Relaxed structures: MgBeSe2

In MgBeSe2, one Se atom in 16 was replaced by As, Sb or I. All runs used one cell of 32 atoms, in which the atoms and the lattice relaxed.

As substituting for Se in MgBeSe2 (I-42d), 1 in 16, spin-polarized, relaxed in r2SCAN (VASP):
32
Lattice="5.6125 -5.6759 -0.0372 5.6125 5.6759 -0.0372 5.5427 0 10.7045" pbc="T T T"
Mg 11.23 -0.004 -0.055
Be 2.84 -2.849 -0.018
Se 7.298 -1.386 1.273
Se 3.952 1.403 1.289
Se 9.627 1.442 1.332
Se 7.27 4.209 1.27
Be 2.781 -0.029 2.622
Be 8.425 0.03 2.632
Mg 5.587 2.836 2.643
Mg 5.681 -2.748 2.699
As 6.989 -4.669 3.982
Se 4.18 -1.156 4.011
Se 9.799 -1.156 3.953
Se 6.989 1.162 3.982
Mg 8.298 -2.748 5.264
Be 5.554 0.03 5.332
Be 11.198 -0.029 5.342
Mg 8.392 2.836 5.321
Se 9.965 -4.234 6.594
Se 12.321 -1.467 6.657
Se 6.681 -1.386 6.69
Se 10.027 1.403 6.674
Mg 13.974 -0.004 7.944
Be 11.139 -2.849 7.981
Mg 8.355 0.015 8.024
Be 11.168 2.838 7.992
Se 9.761 -1.681 9.334
Se 12.594 1.67 9.309
Se 9.761 4 9.334
Se 6.927 1.67 9.359
Mg 11.166 0.015 10.644
Be 8.354 2.838 10.676

As substituting for Se in MgBeSe2 (I-42d), 1 in 16, spin-polarized, relaxed in PBEsol (VASP):
32
Lattice="5.6014 -5.6653 -0.0414 5.6014 5.6653 -0.0414 5.523 0 10.6064" pbc="T T T"
Mg 11.207 -0.005 -0.059
Be 2.839 -2.846 -0.019
Se 7.304 -1.38 1.25
Se 3.927 1.399 1.27
Se 9.59 1.44 1.317
Se 7.274 4.196 1.254
Be 2.778 -0.023 2.589
Be 8.407 0.031 2.602
Mg 5.574 2.83 2.617
Mg 5.681 -2.747 2.676
As 6.972 -4.674 3.941
Se 9.777 -1.139 3.912
Se 6.972 1.138 3.941
Se 4.168 -1.139 3.97
Mg 8.264 -2.747 5.207
Be 5.538 0.031 5.28
Be 11.167 -0.023 5.293
Mg 8.371 2.83 5.265
Se 9.956 -4.225 6.524
Se 12.272 -1.469 6.587
Se 6.641 -1.38 6.633
Se 10.018 1.399 6.612
Be 11.105 -2.846 7.901
Mg 13.941 -0.005 7.858
Be 11.14 2.835 7.914
Mg 8.33 0.019 7.954
Se 9.734 -1.696 9.244
Se 12.567 1.685 9.213
Se 9.734 3.973 9.244
Se 6.901 1.685 9.275
Mg 11.138 0.019 10.534
Be 8.328 2.835 10.575

Sb substituting for Se in MgBeSe2 (I-42d), 1 in 16, spin-polarized, relaxed in r2SCAN (VASP):
32
Lattice="5.6316 -5.7002 -0.0544 5.6316 5.7002 -0.0544 5.5294 0 10.7714" pbc="T T T"
Mg 11.263 -0.015 -0.071
Se 7.347 -1.358 1.22
Se 4.009 1.397 1.244
Se 7.301 4.183 1.221
Se 9.641 1.443 1.295
Be 2.855 -0.085 2.528
Mg 5.647 -2.659 2.588
Be 8.443 0.041 2.627
Mg 5.601 2.846 2.649
Sb 7.001 -4.652 3.992
Se 4.188 -1.164 4.028
Se 9.814 -1.164 3.955
Se 7.001 1.166 3.992
Mg 8.401 2.846 5.334
Mg 8.356 -2.659 5.395
Be 5.56 0.041 5.357
Be 11.148 -0.085 5.455
Se 9.993 -4.257 6.634
Se 12.333 -1.517 6.707
Se 9.994 1.397 6.739
Se 6.656 -1.358 6.764
Mg 14.003 -0.015 7.945
Be 11.161 -2.89 8.043
Be 11.166 2.851 8.023
Mg 8.33 0.024 8.122
Se 12.619 1.673 9.291
Se 9.766 -1.703 9.377
Se 9.766 4.014 9.377
Se 6.913 1.673 9.464
Mg 11.201 0.024 10.633
Be 8.371 -2.89 10.712
Be 8.366 2.851 10.732

Sb substituting for Se in MgBeSe2 (I-42d), 1 in 16, spin-polarized, relaxed in PBEsol (VASP):
32
Lattice="5.627 -5.671 -0.0476 5.627 5.671 -0.0476 5.5373 0 10.7065" pbc="T T T"
Mg 11.249 -0.013 -0.046
Se 7.353 -1.36 1.223
Se 4.003 1.394 1.234
Se 7.315 4.17 1.226
Se 9.586 1.43 1.283
Be 2.869 -0.065 2.505
Mg 5.618 -2.67 2.559
Be 8.43 0.032 2.619
Mg 5.607 2.831 2.641
Se 9.822 -1.137 3.939
Sb 7 -4.622 3.973
Se 4.178 -1.137 4.008
Se 7 1.135 3.973
Be 5.57 0.032 5.328
Mg 8.393 2.831 5.305
Mg 8.382 -2.67 5.388
Be 11.132 -0.065 5.442
Se 10.041 -4.241 6.616
Se 12.312 -1.501 6.674
Se 6.647 -1.36 6.723
Se 9.997 1.394 6.713
Mg 14.006 -0.013 7.897
Be 11.171 -2.877 8.011
Be 11.162 2.841 7.979
Mg 8.325 0.019 8.088
Se 12.617 1.685 9.23
Se 9.769 -1.714 9.327
Se 9.769 3.983 9.327
Se 6.921 1.685 9.424
Mg 11.213 0.019 10.565
Be 13.993 2.794 10.595
Be 8.376 2.841 10.674

I substituting for Se in MgBeSe2 (I-42d), 1 in 16, relaxed in r2SCAN (VASP):
32
Lattice="5.6925 -5.6762 -0.0362 5.6925 5.6762 -0.0362 5.6246 0 10.7271" pbc="T T T"
Mg 11.373 -0.018 -0.051
Se 7.42 -1.399 1.262
Se 4.094 1.428 1.252
Se 9.683 1.396 1.27
Se 7.406 4.23 1.26
Mg 5.534 -2.617 2.434
Be 3.16 -0.197 2.389
Be 8.519 0.014 2.624
Mg 5.713 2.851 2.639
Se 9.946 -1.163 3.934
I 7.09 -4.411 3.991
Se 4.234 -1.163 4.048
Se 7.09 1.151 3.991
Mg 8.467 2.851 5.343
Be 5.661 0.014 5.358
Mg 8.646 -2.617 5.548
Be 11.021 -0.197 5.593
Se 10.19 -4.28 6.676
Se 6.76 -1.399 6.72
Se 12.467 -1.446 6.686
Se 10.087 1.428 6.73
Be 11.316 -2.86 8.032
Mg 14.192 -0.018 7.961
Be 11.311 2.844 8.016
Mg 8.447 -0.017 8.075
Se 12.765 1.667 9.29
Se 9.902 -1.699 9.355
Se 7.04 1.667 9.419
Se 9.902 3.992 9.355
Mg 11.358 -0.017 10.634
Be 8.489 -2.86 10.678
Be 8.494 2.844 10.693

I substituting for Se in MgBeSe2 (I-42d), 1 in 16, relaxed in PBEsol (VASP):
32
Lattice="5.6928 -5.6806 -0.0285 5.6928 5.6806 -0.0285 5.6385 0 10.5682" pbc="T T T"
Mg 5.682 5.658 -0.02
Se 4.06 1.42 1.247
Se 7.433 -1.404 1.252
Se 9.664 1.388 1.259
Se 7.416 4.238 1.257
Mg 5.52 -2.615 2.386
Be 3.081 -0.143 2.432
Be 8.516 0.01 2.6
Mg 5.715 2.838 2.602
I 7.096 -4.449 3.938
Se 9.956 -1.15 3.872
Se 7.096 1.129 3.938
Se 4.236 -1.15 4.004
Be 5.676 0.01 5.276
Mg 8.476 2.838 5.275
Be 11.11 -0.143 5.444
Mg 8.671 -2.615 5.49
Se 10.22 -4.292 6.589
Se 6.758 -1.404 6.625
Se 12.468 -1.443 6.591
Se 10.131 1.42 6.629
Be 11.33 -2.86 7.917
Mg 14.202 -0.022 7.868
Be 11.325 2.838 7.905
Mg 8.462 -0.012 7.965
Se 9.915 -1.717 9.222
Se 12.779 1.69 9.168
Se 9.915 3.969 9.222
Se 7.051 1.69 9.276
Be 8.5 -2.86 10.527
Mg 11.368 -0.012 10.479
Be 8.504 2.838 10.54
